Crystal record: MgIrP (Pnma)

The starting structure is a calculated one from the Open Quantum Materials Database.

Our DFT code relaxed the cell in r2SCAN, with our DFT code's soft PAW datasets, plane waves to 500 eV, Gaussian smearing of 0.1 eV. That geometry also served for the hybrid HSE06 (our DFT code). A copy was also relaxed with PBEsol (our DFT code) and the machine-learned potential PET-OMat-S.

Computing times, on virtual CPUs of a shared AMD EPYC server
Method | k-points | One run
r2SCAN (our DFT code) | 5×9×5 | 63 s on 1 CPU
r2SCAN (VASP) | 5×9×5 | not given
PBEsol (our DFT code) | 5×9×5 | 40 s on 1 CPU
r2SCAN+SOC (our DFT code) | 5×9×5 | 82 s on 2 CPUs
OFR2 (VASP) | 5×9×5 | not given
MGGAC (VASP) | 5×9×5 | not given
HSE06 (our DFT code) | 5×9×5 | 58 s on 8 CPUs
PET-OMat-S | n/a | under 1 s on 1 CPU
One run is the wall time to compute the 12-atom cell from scratch, at fixed geometry with those k-points, plus any analysis of its bands, orbitals and charges, which differs between methods.

The formation energy's elemental references include orthorhombic P. HSE06 tends to make a metal's bands too wide and its moments too large, so a GGA is often nearer to measurement. The density of states is a broadened average over interpolated bands, and can be 20% or more from the value at the Fermi level itself.

Property | r2SCAN | HSE06 | PBEsol | PET-OMat-S
Formation energy (eV/atom) | −0.690 | n/a | −0.647 | −0.604
Volume per atom (Å³) | 14.81 | n/a | 14.72 | 15.07
Bulk modulus (GPa) | n/a | n/a | 158 | 148
Density of states within 0.4 eV of E_F (states/eV per atom) | 0.30 | 0.23 | 0.33 | n/a
Shear modulus (GPa) | n/a | n/a | 61 | 53
Debye temperature from elasticity (K) | n/a | n/a | 350 | 327
Highest phonon at Γ (cm⁻¹) | n/a | n/a | 443 | 424

It has no band gap in r2SCAN. It has none in HSE06 either.

At 0 K, PBEsol finds no imaginary vibration at the zone centre.

data_MgIrP
_symmetry_space_group_name_H-M 'Pnma'
_symmetry_Int_Tables_number 62
_cell_length_a 6.387
_cell_length_b 3.887
_cell_length_c 7.158
_cell_angle_alpha 90
_cell_angle_beta 90
_cell_angle_gamma 90
loop_
_atom_site_label
_atom_site_fract_x
_atom_site_fract_y
_atom_site_fract_z
Mg1 0.0187 0.25 0.8286
P1 0.292 0.25 0.13
Ir1 0.1596 0.25 0.436